Relaxed structures: Sr2HfZrO6

Hydrostatic pressure was applied to Sr2HfZrO6. The atoms and the lattice relaxed at each pressure.

Sr2HfZrO6 (P4/mmm), at 2.5 GPa, relaxed in PBEsol (VASP):
{"group": "P4/mmm", "cell": {"a": 4.095, "c": 8.192}, "sites": [["Hf", "1b", 0, 0, 0.5], ["O", "2e", 0, 0.5, 0.5], ["O", "2f", 0, 0.5, 0], ["O", "2g", 0, 0, 0.2516], ["Sr", "2h", 0.5, 0.5, 0.2514], ["Zr", "1a", 0, 0, 0]]}

Sr2HfZrO6 (P4/mmm), at 10 GPa, relaxed in PBEsol (VASP):
{"group": "P4/mmm", "cell": {"a": 4.043, "c": 8.088}, "sites": [["Hf", "1b", 0, 0, 0.5], ["O", "2e", 0, 0.5, 0.5], ["O", "2f", 0, 0.5, 0], ["O", "2g", 0, 0, 0.2514], ["Sr", "2h", 0.5, 0.5, 0.2512], ["Zr", "1a", 0, 0, 0]]}
